Relaxed structures: GaAl3P3Bi

In GaAl3P3Bi, a fraction x of the P atoms was replaced by As. Every composition used one cell of 8 atoms with 3 of these sites, and the atoms and the lattice relaxed.

GaAl3P3Bi (R3m), relaxed in vdW-DF2 (VASP):
{"group": "R3m", "cell": {"a": 8.264, "c": 10.059}, "sites": [["Al", "9b", 0.0228, 0.5114, 0.4959], ["Bi", "3a", 0, 0, 0.2454], ["Ga", "3a", 0, 0, 0.5121], ["P", "9b", 0.1683, 0.3366, 0.5849]]}

GaAl3P3Bi (R3m), relaxed in r2SCAN+D3(BJ) (GPAW):
{"group": "R3m", "cell": {"a": 8.018, "c": 9.789}, "sites": [["Al", "9b", 0.0228, 0.5114, 0.4958], ["Bi", "3a", 0, 0, 0.2471], ["Ga", "3a", 0, 0, 0.512], ["P", "9b", 0.1667, 0.3335, 0.5846]]}

GaAl3P3Bi (R3m), relaxed in HISS (our DFT code):
{"group": "R3m", "cell": {"a": 8.004, "c": 9.789}, "sites": [["Al", "9b", 0.0219, 0.5109, 0.4955], ["Bi", "3a", 0, 0, 0.248], ["Ga", "3a", 0, 0, 0.5129], ["P", "9b", 0.0008, 0.5004, 0.2508]]}

GaAl3AsP2Bi (Cm), relaxed in PBEsol (our DFT code):
{"group": "Cm", "cell": {"a": 8.081, "b": 8.096, "c": 5.736, "beta": 90.15}, "sites": [["Al", "2a", 0.4885, 0.5, 0.5256], ["Al", "4b", 0.2514, 0.2632, 0.9789], ["As", "2a", 0.2516, 0.5, 0.252], ["Bi", "2a", 0.2462, 0, 0.2472], ["Ga", "2a", 0.0088, 0.5, 0.5164], ["P", "4b", 0.0011, 0.2513, 0.7505]]}

GaAl3AsP2Bi (Cm), relaxed in r2SCAN (our DFT code):
{"group": "Cm", "cell": {"a": 8.101, "b": 8.111, "c": 5.747, "beta": 90.12}, "sites": [["Al", "2a", 0.0114, 0, 0.4762], ["Al", "4b", 0.2489, 0.2374, 0.0204], ["As", "2a", 0.2485, 0, 0.7488], ["Bi", "2a", 0.2531, 0.5, 0.7521], ["Ga", "2a", 0.491, 0, 0.4836], ["P", "4b", 0.4991, 0.2493, 0.2492]]}

GaAl3AsP2Bi (Cm), relaxed in LDA (VASP):
{"group": "Cm", "cell": {"a": 8.037, "b": 8.053, "c": 5.707, "beta": 90.15}, "sites": [["Al", "2a", 0.0119, 0, 0.4741], ["Al", "4b", 0.2486, 0.2364, 0.0215], ["As", "2a", 0.2488, 0, 0.7475], ["Bi", "2a", 0.2533, 0.5, 0.7525], ["Ga", "2a", 0.4908, 0, 0.4831], ["P", "4b", 0.4989, 0.2483, 0.2499]]}

GaAl3AsP2Bi (Cm), relaxed in vdW-DF2 (VASP):
{"group": "Cm", "cell": {"a": 8.313, "b": 8.352, "c": 5.921, "beta": 90.27}, "sites": [["Al", "2a", 0.0105, 0, 0.4741], ["Al", "4b", 0.2488, 0.2382, 0.0212], ["As", "2a", 0.2462, 0, 0.7516], ["Bi", "2a", 0.255, 0.5, 0.7537], ["Ga", "2a", 0.4917, 0, 0.4844], ["P", "4b", 0.4995, 0.2521, 0.2469]]}

GaAl3AsP2Bi (Cm), relaxed in r2SCAN+D3(BJ) (GPAW):
{"group": "Cm", "cell": {"a": 8.068, "b": 8.084, "c": 5.723, "beta": 90.14}, "sites": [["Al", "2a", 0.0113, 0, 0.4758], ["Al", "4b", 0.2489, 0.2375, 0.0204], ["As", "2a", 0.2482, 0, 0.749], ["Bi", "2a", 0.2532, 0.5, 0.7521], ["Ga", "2a", 0.4914, 0, 0.4848], ["P", "4b", 0.4991, 0.2497, 0.2488]]}

GaAl3AsP2Bi (Cm), relaxed in HISS (our DFT code):
{"group": "Cm", "cell": {"a": 8.064, "b": 8.07, "c": 5.718, "beta": 90.09}, "sites": [["Al", "2a", 0.4889, 0.5, 0.523], ["Al", "4b", 0.2509, 0.262, 0.9798], ["As", "2a", 0.2511, 0.5, 0.2514], ["Bi", "2a", 0.2475, 0, 0.2484], ["Ga", "2a", 0.009, 0.5, 0.5165], ["P", "4b", 0.0008, 0.2509, 0.7505]]}

GaAl3As2PBi (Cm), relaxed in PBEsol (our DFT code):
{"group": "Cm", "cell": {"a": 8.173, "b": 8.188, "c": 5.772, "beta": 90.11}, "sites": [["Al", "2a", 0.4833, 0.5, 0.5092], ["Al", "4b", 0.2519, 0.2685, 0.993], ["As", "4b", 0.0018, 0.2503, 0.7506], ["Bi", "2a", 0.2471, 0, 0.246], ["Ga", "2a", 0.0125, 0.5, 0.505], ["P", "2a", 0.2497, 0.5, 0.2525]]}

GaAl3As2PBi (Cm), relaxed in r2SCAN (our DFT code):
{"group": "Cm", "cell": {"a": 8.187, "b": 8.2, "c": 5.782, "beta": 90.1}, "sites": [["Al", "2a", 0.4838, 0.5, 0.5088], ["Al", "4b", 0.2514, 0.2677, 0.9929], ["As", "4b", 0.0014, 0.2499, 0.7508], ["Bi", "2a", 0.2477, 0, 0.2467], ["Ga", "2a", 0.0127, 0.5, 0.5052], ["P", "2a", 0.2502, 0.5, 0.2517]]}

GaAl3As3Bi (R3m), relaxed in HSE06 (our DFT code):
{"group": "R3m", "cell": {"a": 8.272, "c": 10.115}, "sites": [["Al", "9b", 0.0169, 0.5085, 0.4969], ["As", "9b", 0.0002, 0.5001, 0.2509], ["Bi", "3a", 0, 0, 0.2476], ["Ga", "3a", 0, 0, 0.509]]}

GaAl3As3Bi (R3m), relaxed in PBEsol (our DFT code):
{"group": "R3m", "cell": {"a": 8.259, "c": 10.095}, "sites": [["Al", "9b", 0.0181, 0.509, 0.497], ["As", "9b", 0.001, 0.5005, 0.2511], ["Bi", "3a", 0, 0, 0.247], ["Ga", "3a", 0, 0, 0.5087]]}

GaAl3As3Bi (R3m), relaxed in LDA (VASP):
{"group": "R3m", "cell": {"a": 8.212, "c": 10.04}, "sites": [["Al", "9b", 0.0185, 0.5093, 0.4969], ["As", "9b", 0.0015, 0.5008, 0.251], ["Bi", "3a", 0, 0, 0.2475], ["Ga", "3a", 0, 0, 0.509]]}

GaAl3As3Bi (R3m), relaxed in r2SCAN+D3(BJ) (GPAW):
{"group": "R3m", "cell": {"a": 8.235, "c": 10.065}, "sites": [["Al", "9b", 0.0174, 0.5087, 0.4969], ["As", "9b", 0.0003, 0.5001, 0.251], ["Bi", "3a", 0, 0, 0.2476], ["Ga", "3a", 0, 0, 0.5085]]}
